Relaxed structures: Ta2NbWS8

One point defect at a time was put into Ta2NbWS8: W-on-Ta antisite (site 1 of 2); Ta vacancy (site 2 of 2); W-on-Ta antisite (site 2 of 2). The perfect cell has 24 atoms. Its lattice was held, and the atoms relaxed.

A neutral W-on-Ta antisite (site 1 of 2) in Ta2NbWS8 (Pmm2), 24-atom cell, relaxed in r2SCAN+D3(BJ):
{"group": "Amm2", "cell": {"a": 12.252, "b": 6.574, "c": 11.414}, "sites": [["Nb", "2a", 0, 0, 0.0865], ["Nb", "2a", 0, 0, 0.5865], ["S", "4c", 0.1237, 0, 0.9138], ["S", "4c", 0.1238, 0, 0.4139], ["S", "4c", 0.3707, 0, 0.083], ["S", "4c", 0.3744, 0, 0.5815], ["S", "8f", 0.1268, 0.2499, 0.6698], ["S", "8f", 0.3749, 0.2475, 0.3338], ["Ta", "2b", 0.5, 0, 0.92], ["Ta", "4e", 0.5, 0.2455, 0.1643], ["W", "2b", 0.5, 0, 0.417], ["W", "4d", 0, 0.25, 0.8313]]}

A neutral W-on-Ta antisite (site 1 of 2) in Ta2NbWS8 (Pmm2), 24-atom cell, relaxed in rVV10:
{"group": "Amm2", "cell": {"a": 12.327, "b": 6.662, "c": 11.554}, "sites": [["Nb", "2a", 0, 0, 0.0861], ["Nb", "2a", 0, 0, 0.586], ["S", "4c", 0.1251, 0, 0.9139], ["S", "4c", 0.1251, 0, 0.4139], ["S", "4c", 0.3702, 0, 0.0831], ["S", "4c", 0.3732, 0, 0.5815], ["S", "8f", 0.1278, 0.2499, 0.6695], ["S", "8f", 0.3734, 0.2474, 0.334], ["Ta", "2b", 0.5, 0, 0.919], ["Ta", "4e", 0.5, 0.2467, 0.1651], ["W", "2b", 0.5, 0, 0.4168], ["W", "4d", 0, 0.25, 0.8314]]}

A neutral Ta vacancy (site 2 of 2) in Ta2NbWS8 (Pmm2), 24-atom cell, relaxed in r2SCAN+D3(BJ):
{"group": "Amm2", "cell": {"a": 12.252, "b": 6.574, "c": 11.414}, "sites": [["Nb", "4d", 0, 0.2492, 0.8356], ["S", "4c", 0.1267, 0, 0.4189], ["S", "4c", 0.1271, 0, 0.919], ["S", "4c", 0.372, 0, 0.59], ["S", "4c", 0.3759, 0, 0.0839], ["S", "8f", 0.1236, 0.2496, 0.163], ["S", "8f", 0.3722, 0.2418, 0.8312], ["Ta", "2b", 0.5, 0, 0.9111], ["Ta", "4e", 0.5, 0.2406, 0.6705], ["W", "2a", 0, 0, 0.08], ["W", "2a", 0, 0, 0.5807]]}

A neutral Ta vacancy (site 2 of 2) in Ta2NbWS8 (Pmm2), 24-atom cell, relaxed in rVV10:
{"group": "Amm2", "cell": {"a": 12.327, "b": 6.662, "c": 11.554}, "sites": [["Nb", "4d", 0, 0.2497, 0.8353], ["S", "4c", 0.1279, 0, 0.4187], ["S", "4c", 0.1279, 0, 0.9188], ["S", "4c", 0.3711, 0, 0.5894], ["S", "4c", 0.3749, 0, 0.084], ["S", "8f", 0.125, 0.2497, 0.1631], ["S", "8f", 0.3712, 0.2425, 0.8315], ["Ta", "2b", 0.5, 0, 0.9111], ["Ta", "4e", 0.5, 0.2406, 0.6706], ["W", "2a", 0, 0, 0.0804], ["W", "2a", 0, 0, 0.5808]]}

A neutral W-on-Ta antisite (site 2 of 2) in Ta2NbWS8 (Pmm2), 24-atom cell, relaxed in r2SCAN+D3(BJ):
{"group": "Amm2", "cell": {"a": 12.252, "b": 6.574, "c": 11.414}, "sites": [["Nb", "4d", 0, 0.2498, 0.3365], ["S", "4c", 0.1267, 0, 0.9197], ["S", "4c", 0.1269, 0, 0.4197], ["S", "4c", 0.3707, 0, 0.0831], ["S", "4c", 0.375, 0, 0.5814], ["S", "8f", 0.1237, 0.2499, 0.6639], ["S", "8f", 0.3746, 0.2479, 0.3338], ["Ta", "2b", 0.5, 0, 0.9197], ["Ta", "4e", 0.5, 0.2446, 0.1651], ["W", "2a", 0, 0, 0.0812], ["W", "2a", 0, 0, 0.5811], ["W", "2b", 0.5, 0, 0.416]]}

A neutral W-on-Ta antisite (site 2 of 2) in Ta2NbWS8 (Pmm2), 24-atom cell, relaxed in rVV10:
{"group": "Amm2", "cell": {"a": 12.327, "b": 6.662, "c": 11.554}, "sites": [["Nb", "4d", 0, 0.2499, 0.336], ["S", "4c", 0.1278, 0, 0.9195], ["S", "4c", 0.1279, 0, 0.4195], ["S", "4c", 0.3702, 0, 0.0832], ["S", "4c", 0.3734, 0, 0.5814], ["S", "8f", 0.1251, 0.2499, 0.664], ["S", "8f", 0.3733, 0.2475, 0.3339], ["Ta", "2b", 0.5, 0, 0.9188], ["Ta", "4e", 0.5, 0.2463, 0.1655], ["W", "2a", 0, 0, 0.0815], ["W", "2a", 0, 0, 0.5814], ["W", "2b", 0.5, 0, 0.4163]]}
